Relaxed structures: SnO

In SnO, every Sn atom was replaced by Mg or Ge. Each began in the structure of SnO, and the atoms and the lattice relaxed within its symmetry.

SnO (P4/nmm), relaxed in rVV10 (our DFT code):
{"group": "P4/nmm", "origin": 2, "cell": {"a": 3.89, "c": 4.946}, "sites": [["O", "2a", 0.25, 0.75, 0], ["Sn", "2c", 0.25, 0.25, 0.2355]]}

SnO (P4/nmm), relaxed in optB86b-vdW (VASP):
{"group": "P4/nmm", "origin": 2, "cell": {"a": 3.83, "c": 4.779}, "sites": [["O", "2a", 0.25, 0.75, 0], ["Sn", "2c", 0.25, 0.25, 0.2425]]}

MgO (P4/mmm), unstable to distortion according to a learned potential, relaxed in rVV10 (our DFT code) (doubtful):
{"group": "P4/mmm", "cell": {"a": 2.828, "c": 3.965}, "sites": [["Mg", "1c", 0.5, 0.5, 0], ["O", "1a", 0, 0, 0]]}

MgO (P4/mmm), unstable to distortion according to a learned potential, relaxed in optB88-vdW (SIESTA):
{"group": "P4/mmm", "cell": {"a": 2.837, "c": 3.785}, "sites": [["Mg", "1c", 0.5, 0.5, 0], ["O", "1a", 0, 0, 0]]}

GeO (P4/nmm), relaxed in rVV10 (our DFT code):
{"group": "P4/nmm", "origin": 2, "cell": {"a": 3.654, "c": 4.503}, "sites": [["Ge", "2c", 0.25, 0.25, 0.2324], ["O", "2a", 0.25, 0.75, 0]]}

GeO (P4/nmm), relaxed in optB86b-vdW (VASP):
{"group": "P4/nmm", "origin": 2, "cell": {"a": 3.615, "c": 4.353}, "sites": [["Ge", "2c", 0.25, 0.25, 0.2407], ["O", "2a", 0.25, 0.75, 0]]}

GeO (P4/nmm), relaxed in optB88-vdW (SIESTA):
{"group": "P4/nmm", "origin": 2, "cell": {"a": 3.672, "c": 4.508}, "sites": [["Ge", "2c", 0.25, 0.25, 0.2345], ["O", "2a", 0.25, 0.75, 0]]}
